Computed properties of Y2Pt10In3Ga (Amm2)

Y2Pt10In3Ga was modelled from YPt5Al2 (I4/mmm) by replacing 25% of the Al by Ga in an ordered pattern, then replacing Al by In.

The geometry is from r2SCAN (VASP, 450 eV cutoff) under symmetry constraints. Values from PBEsol (VASP) and the machine-learned potential PET-OMat-S follow a separate relaxation.

Computing times, on virtual CPUs of a shared Intel Xeon server
Method | k-points | One run
r2SCAN (VASP) | 6×5×6 | not given
r2SCAN (GPAW) | 6×5×6 | 9.9 min on 8 CPUs
PBEsol (VASP) | 6×5×6 | not given
SCAN+rVV10 (VASP) | 6×5×6 | not given
PET-OMat-S | n/a | under 1 s on 1 CPU
One run is the wall time to compute the 16-atom cell from scratch, at fixed geometry with those k-points, plus any analysis of its bands, orbitals and charges, which differs between methods.

The density of states is a broadened average over interpolated bands, and can be 20% or more from the value at the Fermi level itself.

The crystal is orthorhombic, Amm2 (No. 38), with a = 5.898 Å, b = 5.903 Å, c = 15.744 Å. Its sites are Ga 2a (0, 0, 0.2594); In 2b (1/2, 0, 0.7522), 2b (1/2, 0, 0.2459), 2a (0, 0, 0.7469); Y 2a (0, 0, 0.9980), 2b (1/2, 0, 0.5020); Pt 2a (0, 0, 0.5007), 2b (1/2, 0, 0.9987), 8f (0.244, 0.244, 0.1317), 8f (0.247, 0.245, 0.3673).

At 0 K, PET-OMat-S finds no imaginary vibration in a supercell of 64 atoms.

Property | r2SCAN | PBEsol | PET-OMat-S
Formation energy (eV/atom) | −0.790 | −0.717 | −0.713
Volume per atom (Å³) | 17.13 | 16.74 | 17.46
Bulk modulus (GPa) | n/a | n/a | 157
Density of states within 0.4 eV of E_F (states/eV per atom) | 0.27 | 0.29 | n/a

It has no band gap in r2SCAN.